Relaxed structures: NiSi2

In NiSi2, every Ni atom was replaced by Co, Ir or Pt. Each began in the structure of NiSi2, and the atoms and the lattice relaxed within its symmetry.

NiSi2 (Cmce), relaxed in r2SCAN (our DFT code):
{"group": "Cmce", "cell": {"a": 10.119, "b": 5.472, "c": 5.474}, "sites": [["Ni", "8d", 0.1206, 0, 0], ["Si", "8e", 0.25, 0.2436, 0.25], ["Si", "8f", 0, 0.1546, 0.3439]]}

NiSi2 (Cmce), relaxed in PBEsol (our DFT code):
{"group": "Cmce", "cell": {"a": 10.11, "b": 5.473, "c": 5.47}, "sites": [["Ni", "8d", 0.1201, 0, 0], ["Si", "8e", 0.25, 0.2464, 0.75], ["Si", "8f", 0, 0.1542, 0.6553]]}

NiSi2 (Cmce), relaxed in rVV10 (VASP):
{"group": "Cmce", "cell": {"a": 10.323, "b": 5.566, "c": 5.554}, "sites": [["Ni", "8d", 0.1198, 0, 0], ["Si", "8e", 0.25, 0.2441, 0.75], ["Si", "8f", 0, 0.1532, 0.6545]]}

NiSi2 (Cmce), relaxed in TM (VASP):
{"group": "Cmce", "cell": {"a": 10.058, "b": 5.45, "c": 5.457}, "sites": [["Ni", "8d", 0.1199, 0, 0], ["Si", "8e", 0.25, 0.2467, 0.25], ["Si", "8f", 0, 0.1538, 0.345]]}

NiSi2 (Cmce), relaxed in r2SCAN+SOC (our DFT code):
{"group": "Cmce", "cell": {"a": 10.121, "b": 5.472, "c": 5.473}, "sites": [["Ni", "8d", 0.1206, 0, 0], ["Si", "8e", 0.25, 0.2436, 0.25], ["Si", "8f", 0, 0.1546, 0.344]]}

NiSi2 (Cmce), relaxed in HSE06 (our DFT code):
{"group": "Cmce", "cell": {"a": 10.069, "b": 5.468, "c": 5.468}, "sites": [["Ni", "8d", 0.121, 0, 0], ["Si", "8e", 0.25, 0.2452, 0.75], ["Si", "8f", 0, 0.1543, 0.656]]}

NiSi2 (Cmce), relaxed in vdW-DF2 (SIESTA):
{"group": "Cmce", "cell": {"a": 10.638, "b": 5.689, "c": 5.683}, "sites": [["Ni", "8d", 0.1192, 0, 0], ["Si", "8e", 0.25, 0.2415, 0.75], ["Si", "8f", 0, 0.1516, 0.6535]]}

CoSi2 (Cmce), relaxed in r2SCAN (our DFT code):
{"group": "Cmce", "cell": {"a": 10.33, "b": 5.325, "c": 5.331}, "sites": [["Co", "8d", 0.1187, 0, 0], ["Si", "8e", 0.25, 0.2458, 0.25], ["Si", "8f", 0, 0.1594, 0.3404]]}

CoSi2 (Cmce), relaxed in PBEsol (our DFT code):
{"group": "Cmce", "cell": {"a": 10.301, "b": 5.325, "c": 5.329}, "sites": [["Co", "8d", 0.1186, 0, 0], ["Si", "8e", 0.25, 0.2481, 0.25], ["Si", "8f", 0, 0.1588, 0.3411]]}

CoSi2 (Cmce), relaxed in r2SCAN+SOC (our DFT code):
{"group": "Cmce", "cell": {"a": 10.329, "b": 5.327, "c": 5.331}, "sites": [["Co", "8d", 0.1187, 0, 0], ["Si", "8e", 0.25, 0.2458, 0.25], ["Si", "8f", 0, 0.1595, 0.3405]]}

CoSi2 (Cmce), relaxed in HSE06 (our DFT code):
{"group": "Cmce", "cell": {"a": 10.306, "b": 5.3, "c": 5.301}, "sites": [["Co", "8d", 0.119, 0, 0], ["Si", "8e", 0.25, 0.247, 0.25], ["Si", "8f", 0, 0.1597, 0.3402]]}

IrSi2 (Cmce), relaxed in PBEsol (our DFT code):
{"group": "Cmce", "cell": {"a": 11.102, "b": 5.625, "c": 5.62}, "sites": [["Ir", "8d", 0.1215, 0, 0], ["Si", "8e", 0.25, 0.2498, 0.75], ["Si", "8f", 0, 0.148, 0.6479]]}

IrSi2 (Cmce), relaxed in rVV10 (VASP):
{"group": "Cmce", "cell": {"a": 11.372, "b": 5.704, "c": 5.705}, "sites": [["Ir", "8d", 0.1217, 0, 0], ["Si", "8e", 0.25, 0.249, 0.25], ["Si", "8f", 0, 0.1467, 0.3537]]}

IrSi2 (Cmce), relaxed in TM (VASP):
{"group": "Cmce", "cell": {"a": 11.081, "b": 5.612, "c": 5.606}, "sites": [["Ir", "8d", 0.1213, 0, 0], ["Si", "8e", 0.25, 0.2497, 0.75], ["Si", "8f", 0, 0.1475, 0.6474]]}

IrSi2 (Cmce), relaxed in r2SCAN+SOC (our DFT code):
{"group": "Cmce", "cell": {"a": 11.127, "b": 5.628, "c": 5.625}, "sites": [["Ir", "8d", 0.1216, 0, 0], ["Si", "8e", 0.25, 0.2487, 0.75], ["Si", "8f", 0, 0.1476, 0.6475]]}

IrSi2 (Cmce), relaxed in HSE06 (our DFT code):
{"group": "Cmce", "cell": {"a": 11.112, "b": 5.608, "c": 5.601}, "sites": [["Ir", "8d", 0.1214, 0, 0], ["Si", "8e", 0.25, 0.2495, 0.75], ["Si", "8f", 0, 0.1476, 0.6475]]}

IrSi2 (Cmce), relaxed in vdW-DF2 (SIESTA):
{"group": "Cmce", "cell": {"a": 11.599, "b": 5.814, "c": 5.818}, "sites": [["Ir", "8d", 0.1219, 0, 0], ["Si", "8e", 0.25, 0.2485, 0.25], ["Si", "8f", 0, 0.1461, 0.3546]]}

PtSi2 (Cmce), unstable to distortion according to a learned potential, relaxed in r2SCAN (our DFT code):
{"group": "Cmce", "cell": {"a": 11.136, "b": 5.779, "c": 5.77}, "sites": [["Pt", "8d", 0.1246, 0, 0], ["Si", "8e", 0.25, 0.2458, 0.75], ["Si", "8f", 0, 0.1463, 0.647]]}

PtSi2 (Cmce), unstable to distortion according to a learned potential, relaxed in PBEsol (our DFT code):
{"group": "Cmce", "cell": {"a": 11.104, "b": 5.767, "c": 5.756}, "sites": [["Pt", "8d", 0.1238, 0, 0], ["Si", "8e", 0.25, 0.2475, 0.75], ["Si", "8f", 0, 0.1466, 0.647]]}

PtSi2 (Cmce), unstable to distortion according to a learned potential, relaxed in r2SCAN+SOC (our DFT code):
{"group": "Cmce", "cell": {"a": 11.125, "b": 5.772, "c": 5.765}, "sites": [["Pt", "8d", 0.1248, 0, 0], ["Si", "8e", 0.25, 0.246, 0.75], ["Si", "8f", 0, 0.1464, 0.6471]]}

PtSi2 (Cmce), unstable to distortion according to a learned potential, relaxed in HSE06 (our DFT code):
{"group": "Cmce", "cell": {"a": 11.105, "b": 5.76, "c": 5.749}, "sites": [["Pt", "8d", 0.1242, 0, 0], ["Si", "8e", 0.25, 0.247, 0.75], ["Si", "8f", 0, 0.1464, 0.6472]]}

PtSi2 (Cmce), held on the lattice of NiSi2, relaxed in r2SCAN (our DFT code):
{"group": "Cmce", "cell": {"a": 10.119, "b": 5.472, "c": 5.474}, "sites": [["Pt", "8d", 0.1267, 0, 0], ["Si", "8e", 0.25, 0.2482, 0.25], ["Si", "8f", 0, 0.1451, 0.355]]}

PtSi2 (Cmce), held on the lattice of NiSi2, relaxed in PBEsol (our DFT code):
{"group": "Cmce", "cell": {"a": 10.11, "b": 5.474, "c": 5.47}, "sites": [["Pt", "8d", 0.1262, 0, 0], ["Si", "8e", 0.25, 0.2493, 0.75], ["Si", "8f", 0, 0.1448, 0.6447]]}

PtSi2 (Cmce), held on the lattice of NiSi2, relaxed in r2SCAN+SOC (our DFT code):
{"group": "Cmce", "cell": {"a": 10.122, "b": 5.472, "c": 5.473}, "sites": [["Pt", "8d", 0.1267, 0, 0], ["Si", "8e", 0.25, 0.2483, 0.25], ["Si", "8f", 0, 0.1451, 0.3549]]}

PtSi2 (Cmce), held on the lattice of NiSi2, relaxed in HSE06 (our DFT code):
{"group": "Cmce", "cell": {"a": 10.069, "b": 5.468, "c": 5.468}, "sites": [["Pt", "8d", 0.1268, 0, 0], ["Si", "8e", 0.25, 0.2492, 0.75], ["Si", "8f", 0, 0.1452, 0.6452]]}
